Relaxed structures: In2TeSe

In a sheet of In2TeSe, a fraction x of the In atoms was replaced by Al. Every composition used one cell of 12 atoms with 6 of these sites, and the atoms and the in-plane lattice relaxed.

A sheet of Al2In4Te3Se3, relaxed in r2SCAN (VASP):
12
Lattice="10.833 0 0 -0.7778 4.0308 0 0 0 18.6023" pbc="T T F"
Te 2.364 0.456 6.623
Se 5.379 3.129 6.658
Se 9.277 1.79 6.804
Al 3.238 2.715 7.723
In 6.926 1.337 7.918
In 9.976 4.016 8.151
In 3.167 2.702 10.4
In 6.864 1.325 10.701
Al 0.03 0.006 10.835
Se 5.348 3.123 11.911
Te 2.358 0.455 11.951
Te 9.322 1.799 12.057

A sheet of Al2In4Te3Se3, relaxed in PBEsol (GPAW):
12
Lattice="10.69 -0.0024 0 -0.7685 3.9823 0 0 0 18.6023" pbc="T T F"
Te 2.32 0.448 6.609
Se 5.318 3.091 6.644
Se 9.157 1.767 6.79
Al 3.19 2.681 7.748
In 6.83 1.318 7.934
In 9.847 3.966 8.146
In 3.123 2.668 10.406
In 6.777 1.308 10.69
Al 0.028 0.005 10.81
Se 5.275 3.083 11.922
Te 2.336 0.451 11.965
Te 9.195 1.774 12.068

A sheet of Al4In2Te3Se3, relaxed in r2SCAN (VASP):
12
Lattice="10.6081 0.0098 0 -0.7581 3.9284 0 0 0 18.4502" pbc="T T F"
Te 2.226 0.43 6.532
Se 5.321 3.064 6.642
Se 9.14 1.764 6.912
Al 3.165 2.648 7.635
Al 9.801 3.929 7.949
In 6.745 1.302 8.09
In 3.076 2.631 10.297
Al 0.021 0.004 10.535
Al 6.743 1.301 10.763
Se 5.34 3.068 11.733
Te 2.267 0.437 11.877
Te 9.091 1.754 11.852

A sheet of Al4In2Te3Se3, relaxed in PBEsol (GPAW):
12
Lattice="10.4841 0.0058 0 -0.7507 3.8899 0 0 0 18.4502" pbc="T T F"
Te 2.198 0.424 6.516
Se 5.271 3.035 6.624
Se 9.021 1.741 6.875
Al 3.127 2.621 7.66
Al 9.683 3.886 7.948
In 6.664 1.286 8.086
In 3.045 2.605 10.307
Al 0.019 0.004 10.527
Al 6.662 1.286 10.745
Se 5.265 3.033 11.764
Te 2.247 0.434 11.888
Te 8.989 1.735 11.876
